Relaxed structures: Hf2GeN4

A uniaxial stress strained Hf2GeN4 along [001]. Positive strain is tensile. Indices refer to the conventional cell of the ordered crystal (I-42d). The atoms and the rest of the lattice relaxed, so that the only stress is the imposed one.

Hf2GeN4 (I-42d), relaxed in LDA (VASP):
{"group": "I-42d", "cell": {"a": 7.26, "c": 6.524}, "sites": [["Ge", "4b", 0, 0, 0.5], ["Hf", "8d", 0.2049, 0.25, 0.125], ["N", "16e", 0.0401, 0.2302, 0.3797]]}

Hf2GeN4 (I-42d), relaxed in BEEF-vdW (VASP):
{"group": "I-42d", "cell": {"a": 7.381, "c": 6.662}, "sites": [["Ge", "4b", 0, 0, 0.5], ["Hf", "8d", 0.202, 0.25, 0.125], ["N", "16e", 0.0365, 0.2245, 0.3742]]}

Hf2GeN4 (I-42d), relaxed in r2SCAN+D3(BJ)-ATM+SOC (our DFT code):
{"group": "I-42d", "cell": {"a": 7.32, "c": 6.602}, "sites": [["Ge", "4b", 0, 0, 0.5], ["Hf", "8d", 0.2038, 0.25, 0.125], ["N", "16e", 0.0378, 0.224, 0.3757]]}

Hf2GeN4 (I-42d), relaxed in HSE06 (our DFT code):
{"group": "I-42d", "cell": {"a": 7.334, "c": 6.61}, "sites": [["Ge", "4b", 0, 0, 0.5], ["Hf", "8d", 0.2051, 0.25, 0.125], ["N", "16e", 0.0386, 0.2234, 0.3761]]}

Hf2GeN4 (I-42d), -2.4% uniaxial strain along [001], relaxed in r2SCAN (our DFT code):
{"group": "I-42d", "cell": {"a": 7.382, "c": 6.462}, "sites": [["Ge", "4b", 0, 0, 0.5], ["Hf", "8d", 0.2065, 0.25, 0.125], ["N", "16e", 0.0376, 0.2237, 0.3764]]}

Hf2GeN4 (I-42d), -2.4% uniaxial strain along [001], relaxed in PBEsol (our DFT code):
{"group": "I-42d", "cell": {"a": 7.358, "c": 6.425}, "sites": [["Ge", "4b", 0, 0, 0.5], ["Hf", "8d", 0.207, 0.25, 0.125], ["N", "16e", 0.0384, 0.2267, 0.3789]]}

Hf2GeN4 (I-42d), -2.4% uniaxial strain along [001], relaxed in LDA (VASP):
{"group": "I-42d", "cell": {"a": 7.306, "c": 6.369}, "sites": [["Ge", "4b", 0, 0, 0.5], ["Hf", "8d", 0.2075, 0.25, 0.125], ["N", "16e", 0.0395, 0.2304, 0.3808]]}

Hf2GeN4 (I-42d), -2.4% uniaxial strain along [001], relaxed in BEEF-vdW (VASP):
{"group": "I-42d", "cell": {"a": 7.422, "c": 6.502}, "sites": [["Ge", "4b", 0, 0, 0.5], ["Hf", "8d", 0.2052, 0.25, 0.125], ["N", "16e", 0.037, 0.2252, 0.376]]}

Hf2GeN4 (I-42d), -2.4% uniaxial strain along [001], relaxed in r2SCAN+D3(BJ)-ATM+SOC (our DFT code):
{"group": "I-42d", "cell": {"a": 7.364, "c": 6.444}, "sites": [["Ge", "4b", 0, 0, 0.5], ["Hf", "8d", 0.2066, 0.25, 0.125], ["N", "16e", 0.0378, 0.2244, 0.3771]]}

Hf2GeN4 (I-42d), -2.4% uniaxial strain along [001], relaxed in HSE06 (our DFT code):
{"group": "I-42d", "cell": {"a": 7.377, "c": 6.451}, "sites": [["Ge", "4b", 0, 0, 0.5], ["Hf", "8d", 0.2078, 0.25, 0.125], ["N", "16e", 0.0386, 0.2238, 0.3775]]}

Hf2GeN4 (I-42d), -1.2% uniaxial strain along [001], relaxed in r2SCAN (our DFT code):
{"group": "I-42d", "cell": {"a": 7.359, "c": 6.542}, "sites": [["Ge", "4b", 0, 0, 0.5], ["Hf", "8d", 0.2051, 0.25, 0.125], ["N", "16e", 0.0377, 0.2235, 0.3758]]}

Hf2GeN4 (I-42d), -1.2% uniaxial strain along [001], relaxed in PBEsol (our DFT code):
{"group": "I-42d", "cell": {"a": 7.336, "c": 6.504}, "sites": [["Ge", "4b", 0, 0, 0.5], ["Hf", "8d", 0.2058, 0.25, 0.125], ["N", "16e", 0.0386, 0.2265, 0.3783]]}

Hf2GeN4 (I-42d), -1.2% uniaxial strain along [001], relaxed in LDA (VASP):
{"group": "I-42d", "cell": {"a": 7.283, "c": 6.447}, "sites": [["Ge", "4b", 0, 0, 0.5], ["Hf", "8d", 0.2063, 0.25, 0.125], ["N", "16e", 0.0399, 0.2303, 0.3803]]}

Hf2GeN4 (I-42d), -1.2% uniaxial strain along [001], relaxed in BEEF-vdW (VASP):
{"group": "I-42d", "cell": {"a": 7.401, "c": 6.582}, "sites": [["Ge", "4b", 0, 0, 0.5], ["Hf", "8d", 0.2037, 0.25, 0.125], ["N", "16e", 0.0369, 0.2249, 0.3752]]}

Hf2GeN4 (I-42d), -1.2% uniaxial strain along [001], relaxed in r2SCAN+D3(BJ)-ATM+SOC (our DFT code):
{"group": "I-42d", "cell": {"a": 7.342, "c": 6.523}, "sites": [["Ge", "4b", 0, 0, 0.5], ["Hf", "8d", 0.2053, 0.25, 0.125], ["N", "16e", 0.0379, 0.2242, 0.3764]]}

Hf2GeN4 (I-42d), -1.2% uniaxial strain along [001], relaxed in HSE06 (our DFT code):
{"group": "I-42d", "cell": {"a": 7.355, "c": 6.53}, "sites": [["Ge", "4b", 0, 0, 0.5], ["Hf", "8d", 0.2065, 0.25, 0.125], ["N", "16e", 0.0386, 0.2237, 0.3769]]}

Hf2GeN4 (I-42d), +1.2% uniaxial strain along [001], relaxed in r2SCAN (our DFT code):
{"group": "I-42d", "cell": {"a": 7.318, "c": 6.701}, "sites": [["Ge", "4b", 0, 0, 0.5], ["Hf", "8d", 0.2018, 0.25, 0.125], ["N", "16e", 0.0371, 0.2228, 0.374]]}

Hf2GeN4 (I-42d), +1.2% uniaxial strain along [001], relaxed in PBEsol (our DFT code):
{"group": "I-42d", "cell": {"a": 7.292, "c": 6.662}, "sites": [["Ge", "4b", 0, 0, 0.5], ["Hf", "8d", 0.2027, 0.25, 0.125], ["N", "16e", 0.0386, 0.2261, 0.3768]]}

Hf2GeN4 (I-42d), +1.2% uniaxial strain along [001], relaxed in LDA (VASP):
{"group": "I-42d", "cell": {"a": 7.237, "c": 6.603}, "sites": [["Ge", "4b", 0, 0, 0.5], ["Hf", "8d", 0.2032, 0.25, 0.125], ["N", "16e", 0.0401, 0.23, 0.379]]}

Hf2GeN4 (I-42d), +1.2% uniaxial strain along [001], relaxed in BEEF-vdW (VASP):
{"group": "I-42d", "cell": {"a": 7.363, "c": 6.742}, "sites": [["Ge", "4b", 0, 0, 0.5], ["Hf", "8d", 0.2, 0.25, 0.125], ["N", "16e", 0.0359, 0.224, 0.3731]]}

Hf2GeN4 (I-42d), +1.2% uniaxial strain along [001], relaxed in r2SCAN+D3(BJ)-ATM+SOC (our DFT code):
{"group": "I-42d", "cell": {"a": 7.3, "c": 6.682}, "sites": [["Ge", "4b", 0, 0, 0.5], ["Hf", "8d", 0.202, 0.25, 0.125], ["N", "16e", 0.0375, 0.2237, 0.3748]]}

Hf2GeN4 (I-42d), +1.2% uniaxial strain along [001], relaxed in HSE06 (our DFT code):
{"group": "I-42d", "cell": {"a": 7.314, "c": 6.689}, "sites": [["Ge", "4b", 0, 0, 0.5], ["Hf", "8d", 0.2034, 0.25, 0.125], ["N", "16e", 0.0383, 0.2231, 0.3753]]}

Hf2GeN4 (I-42d), +2.4% uniaxial strain along [001], relaxed in r2SCAN (our DFT code):
{"group": "I-42d", "cell": {"a": 7.299, "c": 6.78}, "sites": [["Ge", "4b", 0, 0, 0.5], ["Hf", "8d", 0.1997, 0.25, 0.125], ["N", "16e", 0.0365, 0.2224, 0.3729]]}

Hf2GeN4 (I-42d), +2.4% uniaxial strain along [001], relaxed in PBEsol (our DFT code):
{"group": "I-42d", "cell": {"a": 7.271, "c": 6.741}, "sites": [["Ge", "4b", 0, 0, 0.5], ["Hf", "8d", 0.2008, 0.25, 0.125], ["N", "16e", 0.0382, 0.2257, 0.3759]]}

Hf2GeN4 (I-42d), +2.4% uniaxial strain along [001], relaxed in LDA (VASP):
{"group": "I-42d", "cell": {"a": 7.216, "c": 6.682}, "sites": [["Ge", "4b", 0, 0, 0.5], ["Hf", "8d", 0.2014, 0.25, 0.125], ["N", "16e", 0.04, 0.2297, 0.3781]]}

Hf2GeN4 (I-42d), +2.4% uniaxial strain along [001], relaxed in BEEF-vdW (VASP):
{"group": "I-42d", "cell": {"a": 7.345, "c": 6.822}, "sites": [["Ge", "4b", 0, 0, 0.5], ["Hf", "8d", 0.1977, 0.25, 0.125], ["N", "16e", 0.035, 0.2234, 0.3718]]}

Hf2GeN4 (I-42d), +2.4% uniaxial strain along [001], relaxed in r2SCAN+D3(BJ)-ATM+SOC (our DFT code):
{"group": "I-42d", "cell": {"a": 7.279, "c": 6.761}, "sites": [["Ge", "4b", 0, 0, 0.5], ["Hf", "8d", 0.2, 0.25, 0.125], ["N", "16e", 0.037, 0.2232, 0.3738]]}

Hf2GeN4 (I-42d), +2.4% uniaxial strain along [001], relaxed in HSE06 (our DFT code):
{"group": "I-42d", "cell": {"a": 7.294, "c": 6.768}, "sites": [["Ge", "4b", 0, 0, 0.5], ["Hf", "8d", 0.2014, 0.25, 0.125], ["N", "16e", 0.0377, 0.2227, 0.3742]]}

Hf2GeN4 (I-42d), +2.4% uniaxial strain along [001], other dimensions held, relaxed in r2SCAN (our DFT code):
{"group": "I-42d", "cell": {"a": 7.34, "c": 6.78}, "sites": [["Ge", "4b", 0, 0, 0.5], ["Hf", "8d", 0.1996, 0.25, 0.125], ["N", "16e", 0.0354, 0.2211, 0.3716]]}

Hf2GeN4 (I-42d), +2.4% uniaxial strain along [001], other dimensions held, relaxed in PBEsol (our DFT code):
{"group": "I-42d", "cell": {"a": 7.314, "c": 6.741}, "sites": [["Ge", "4b", 0, 0, 0.5], ["Hf", "8d", 0.2008, 0.25, 0.125], ["N", "16e", 0.0371, 0.2242, 0.3743]]}

Hf2GeN4 (I-42d), +2.4% uniaxial strain along [001], other dimensions held, relaxed in LDA (VASP):
{"group": "I-42d", "cell": {"a": 7.259, "c": 6.682}, "sites": [["Ge", "4b", 0, 0, 0.5], ["Hf", "8d", 0.2016, 0.25, 0.125], ["N", "16e", 0.0388, 0.228, 0.3763]]}

Hf2GeN4 (I-42d), +2.4% uniaxial strain along [001], other dimensions held, relaxed in BEEF-vdW (VASP):
{"group": "I-42d", "cell": {"a": 7.381, "c": 6.822}, "sites": [["Ge", "4b", 0, 0, 0.5], ["Hf", "8d", 0.1972, 0.25, 0.125], ["N", "16e", 0.0337, 0.2222, 0.3705]]}

Hf2GeN4 (I-42d), +2.4% uniaxial strain along [001], other dimensions held, relaxed in r2SCAN+D3(BJ)-ATM+SOC (our DFT code):
{"group": "I-42d", "cell": {"a": 7.321, "c": 6.761}, "sites": [["Ge", "4b", 0, 0, 0.5], ["Hf", "8d", 0.2, 0.25, 0.125], ["N", "16e", 0.0359, 0.2219, 0.3724]]}

Hf2GeN4 (I-42d), +2.4% uniaxial strain along [001], other dimensions held, relaxed in HSE06 (our DFT code):
{"group": "I-42d", "cell": {"a": 7.334, "c": 6.768}, "sites": [["Ge", "4b", 0, 0, 0.5], ["Hf", "8d", 0.2013, 0.25, 0.125], ["N", "16e", 0.0367, 0.2214, 0.3729]]}
